Relaxed structures: Zr5FeZn4

Films of Zr5FeZn4 were cut with (110) or (101) faces. Each has the bulk's composition, and bare surfaces. Indices refer to the conventional cell of the ordered crystal (P4/mmm). On the cubic axes of the simpler crystal in which Fe and Zn aren't told apart, (110) is of the type {110} and (101) is of the type {510}. The in-plane lattice was held at the bulk's, and all atoms relaxed.

Zr5FeZn4 (P4/mmm), spin-polarized, relaxed in r2SCAN+rVV10:
{"group": "P4/mmm", "cell": {"a": 3.293, "c": 16.446}, "sites": [["Fe", "1d", 0.5, 0.5, 0.5], ["Zn", "2h", 0.5, 0.5, 0.1011], ["Zn", "2h", 0.5, 0.5, 0.3042], ["Zr", "1a", 0, 0, 0], ["Zr", "2g", 0, 0, 0.2028], ["Zr", "2g", 0, 0, 0.4071]]}

The (110) surface of Zr5FeZn4 (P4/mmm), 9.2 Å film, spin-polarized, relaxed in r2SCAN:
40
Lattice="16.5017 0 0 0 4.6735 0 0 0 19.9007" pbc="T T F"
Zn 1.722 0 6.341
Zn 14.78 0 6.341
Zn 5.072 0 6.384
Zn 11.43 0 6.384
Zr 6.77 2.337 6.444
Zr 9.731 2.337 6.444
Zr 0 2.337 6.519
Fe 8.251 0 6.611
Zr 3.391 2.337 6.607
Zr 13.111 2.337 6.607
Zr 0 0 8.664
Zr 6.712 0 8.743
Zr 9.79 0 8.743
Fe 8.251 2.337 8.748
Zr 3.342 0 8.76
Zr 13.16 0 8.76
Zn 5.085 2.337 8.846
Zn 11.416 2.337 8.846
Zn 1.63 2.337 8.873
Zn 14.872 2.337 8.873
Zn 1.63 0 11.028
Zn 14.872 0 11.028
Zn 5.085 0 11.055
Zn 11.416 0 11.055
Zr 3.342 2.337 11.14
Zr 13.16 2.337 11.14
Fe 8.251 0 11.152
Zr 0 2.337 11.236
Zr 6.712 2.337 11.157
Zr 9.79 2.337 11.157
Zr 3.391 0 13.293
Zr 13.111 0 13.293
Fe 8.251 2.337 13.29
Zr 0 0 13.382
Zr 6.77 0 13.457
Zr 9.731 0 13.457
Zn 5.072 2.337 13.517
Zn 11.43 2.337 13.517
Zn 1.722 2.337 13.56
Zn 14.78 2.337 13.56

The (110) surface of Zr5FeZn4 (P4/mmm), 9.2 Å film, spin-polarized, relaxed in PBEsol:
40
Lattice="16.4021 0 0 0 4.601 0 0 0 19.9007" pbc="T T F"
Zn 1.647 0 6.414
Zn 14.755 0 6.414
Zr 0 2.3 6.408
Zn 4.959 0 6.545
Zn 11.443 0 6.545
Zr 3.279 2.3 6.556
Zr 6.763 2.3 6.576
Zr 9.64 2.3 6.576
Zr 13.124 2.3 6.556
Fe 8.201 0 6.845
Zr 0 0 8.757
Zr 3.286 0 8.839
Zr 6.676 0 8.826
Zr 9.726 0 8.826
Zr 13.116 0 8.839
Zn 1.592 2.3 8.777
Zn 4.983 2.3 8.776
Fe 8.201 2.3 8.795
Zn 11.419 2.3 8.776
Zn 14.81 2.3 8.777
Zn 1.592 0 11.124
Zn 4.983 0 11.125
Fe 8.201 0 11.106
Zn 11.419 0 11.125
Zn 14.81 0 11.124
Zr 0 2.3 11.144
Zr 3.286 2.3 11.061
Zr 6.676 2.3 11.074
Zr 9.726 2.3 11.074
Zr 13.116 2.3 11.061
Fe 8.201 2.3 13.055
Zr 3.279 0 13.345
Zr 6.763 0 13.325
Zr 9.64 0 13.325
Zr 13.124 0 13.345
Zn 4.959 2.3 13.356
Zn 11.443 2.3 13.356
Zr 0 0 13.493
Zn 1.647 2.3 13.487
Zn 14.755 2.3 13.487

The (110) surface of Zr5FeZn4 (P4/mmm), 9.2 Å film, spin-polarized, relaxed in r2SCAN+rVV10:
40
Lattice="16.4461 0 0 0 4.6565 0 0 0 19.9007" pbc="T T F"
Zn 1.716 0 6.359
Zn 5.053 0 6.401
Zn 11.393 0 6.401
Zn 14.731 0 6.359
Zr 6.747 2.328 6.444
Zr 9.699 2.328 6.444
Zr 0 2.328 6.523
Fe 8.223 0 6.62
Zr 3.382 2.328 6.608
Zr 13.064 2.328 6.608
Zr 0 0 8.678
Zr 3.334 0 8.772
Zr 6.689 0 8.751
Zr 9.757 0 8.751
Zr 13.112 0 8.772
Zn 5.072 2.328 8.839
Fe 8.223 2.328 8.754
Zn 11.374 2.328 8.839
Zn 1.627 2.328 8.869
Zn 14.819 2.328 8.869
Zn 1.627 0 11.032
Zn 14.819 0 11.032
Zn 5.072 0 11.061
Fe 8.223 0 11.147
Zn 11.374 0 11.061
Zr 3.334 2.328 11.129
Zr 6.689 2.328 11.15
Zr 9.757 2.328 11.15
Zr 13.112 2.328 11.129
Zr 0 2.328 11.223
Zr 3.382 0 13.293
Zr 13.064 0 13.293
Fe 8.223 2.328 13.28
Zr 0 0 13.378
Zr 6.747 0 13.457
Zr 9.699 0 13.457
Zn 1.716 2.328 13.542
Zn 5.053 2.328 13.5
Zn 11.393 2.328 13.5
Zn 14.731 2.328 13.542
